Relaxed structures: Cu3TaTe4

In Cu3TaTe4, a fraction x of the Te atoms was replaced by Se. Every composition used one cell of 8 atoms with 4 of these sites, and the atoms and the lattice relaxed.

Cu3TaTe2Se2 (Cmm2), relaxed in PBEsol (VASP):
{"group": "Cmm2", "cell": {"a": 8.022, "b": 8.24, "c": 5.716}, "sites": [["Cu", "2a", 0, 0, 0.4981], ["Cu", "4c", 0.25, 0.25, 0.0096], ["Se", "4e", 0, 0.2417, 0.2511], ["Ta", "2a", 0, 0, 0.0037], ["Te", "4d", 0.2296, 0.5, 0.7383]]}
